Relaxed structures: ScTe

Shear strain was applied to ScTe between [1-100] and [11-20]. The strain is the decrease of the right angle between them, in hundredths of a radian. Only the atoms relaxed in the strained cells.

ScTe (P63/mmc), relaxed in MS0 (VASP):
{"group": "P6_3/mmc", "cell": {"a": 4.126, "c": 6.965}, "sites": [["Sc", "2a", 0, 0, 0], ["Te", "2c", "1/3", "2/3", 0.25]]}

ScTe (P63/mmc), +0.75% shear strain between [1-100] and [11-20], relaxed in r2SCAN (VASP):
{"group": "P2_1/m", "cell": {"a": 4.129, "b": 6.931, "c": 4.142, "beta": 119.68}, "sites": [["Sc", "2a", 0, 0, 0], ["Te", "2e", 0.3333, 0.25, 0.6653]]}

ScTe (P63/mmc), +0.75% shear strain between [1-100] and [11-20], relaxed in PBEsol (GPAW):
{"group": "P2_1/m", "cell": {"a": 4.02, "b": 6.938, "c": 4.033, "beta": 119.68}, "sites": [["Sc", "2a", 0, 0, 0], ["Te", "2e", 0.3333, 0.25, 0.6652]]}

ScTe (P63/mmc), +0.75% shear strain between [1-100] and [11-20], relaxed in MS0 (VASP):
{"group": "P2_1/m", "cell": {"a": 4.112, "b": 6.965, "c": 4.126, "beta": 119.68}, "sites": [["Sc", "2a", 0, 0, 0], ["Te", "2e", "1/3", 0.25, 0.6653]]}

ScTe (P63/mmc), +1.5% shear strain between [1-100] and [11-20], relaxed in r2SCAN (VASP):
{"group": "P2_1/m", "cell": {"a": 4.115, "b": 6.931, "c": 4.142, "beta": 119.35}, "sites": [["Sc", "2a", 0, 0, 0], ["Te", "2e", 0.3334, 0.25, 0.664]]}

ScTe (P63/mmc), +1.5% shear strain between [1-100] and [11-20], relaxed in PBEsol (GPAW):
{"group": "P2_1/m", "cell": {"a": 4.007, "b": 6.938, "c": 4.033, "beta": 119.35}, "sites": [["Sc", "2a", 0, 0, 0], ["Te", "2e", 0.3334, 0.25, 0.6637]]}

ScTe (P63/mmc), +1.5% shear strain between [1-100] and [11-20], relaxed in MS0 (VASP):
{"group": "P2_1/m", "cell": {"a": 4.099, "b": 6.965, "c": 4.126, "beta": 119.35}, "sites": [["Sc", "2a", 0, 0, 0], ["Te", "2e", 0.3334, 0.25, 0.6639]]}

ScTe (P63/mmc), +2.25% shear strain between [1-100] and [11-20], relaxed in r2SCAN (VASP):
{"group": "P2_1/m", "cell": {"a": 4.102, "b": 6.931, "c": 4.142, "beta": 119.03}, "sites": [["Sc", "2a", 0, 0, 0], ["Te", "2e", 0.3334, 0.25, 0.6627]]}

ScTe (P63/mmc), +2.25% shear strain between [1-100] and [11-20], relaxed in PBEsol (GPAW):
{"group": "P2_1/m", "cell": {"a": 3.994, "b": 6.938, "c": 4.033, "beta": 119.03}, "sites": [["Sc", "2a", 0, 0, 0], ["Te", "2e", 0.3334, 0.25, 0.6622]]}

ScTe (P63/mmc), +2.25% shear strain between [1-100] and [11-20], relaxed in MS0 (VASP):
{"group": "P2_1/m", "cell": {"a": 4.086, "b": 6.965, "c": 4.126, "beta": 119.03}, "sites": [["Sc", "2a", 0, 0, 0], ["Te", "2e", 0.3335, 0.25, 0.6625]]}
